Crystal record: Co2NiAg (I4/mmm)

This crystal was derived from Co2NiCu (I4/mmm; itself made from Co3Cu by substitution) by replacing Cu by Ag.

Method
Structure relaxed by PBEsol in the program VASP. Relaxed separately: the machine-learned potential PET-OMat-S.

Computing times, on virtual CPUs of a shared server
Method | k-points | One run
PBEsol (VASP) | 14×14×14 | 3.6 min on 2 CPUs
PET-OMat-S | n/a | under 1 s on 1 CPU
One run is the wall time to compute the 4-atom cell from scratch, at fixed geometry with those k-points, plus any analysis of its bands, orbitals and charges, which differs between methods.

The density of states is a broadened average over interpolated bands, and can be 20% or more from the value at the Fermi level itself. The Fermi velocity is from interpolated bands, which at times puts it 10 to 20% too low. Bulk Co2NiAg was computed with parallel spins. At its relaxed geometry under PBEsol, the lower of two antiparallel starts ends about 45 meV per magnetic atom higher, and no other order was tried.

Structure
The crystal is tetragonal (I4/mmm). Its primitive cell in POSCAR format:
Co2NiAg
1.0
-1.786 1.786 3.7539
1.786 -1.786 3.7539
1.786 1.786 -3.7539
Co Ni Ag
2 1 1
Direct
0.75 0.25 0.5
0.25 0.75 0.5
0.5 0.5 0
0 0 0

Properties
Property | Method and value
Formation energy (eV/atom) | PBEsol gives 0.328, PET-OMat-S gives 0.322
Spin moment per atom (μB) | PBEsol gives 0.98
Volume per atom (Å³) | PBEsol gives 11.97, PET-OMat-S gives 12.57
Bulk modulus (GPa) | PET-OMat-S gives 160
Density of states at E_F (states/eV per atom) | PBEsol gives 1.31
Mean Fermi velocity (10⁵ m/s) | PBEsol gives 2.5

It has no band gap in PBEsol, and the states at the Fermi level are mainly Co d and Ni d.

Stability
At 0 K, PET-OMat-S finds no imaginary vibration in a supercell of 32 atoms. In PBEsol it is unstable against its elements.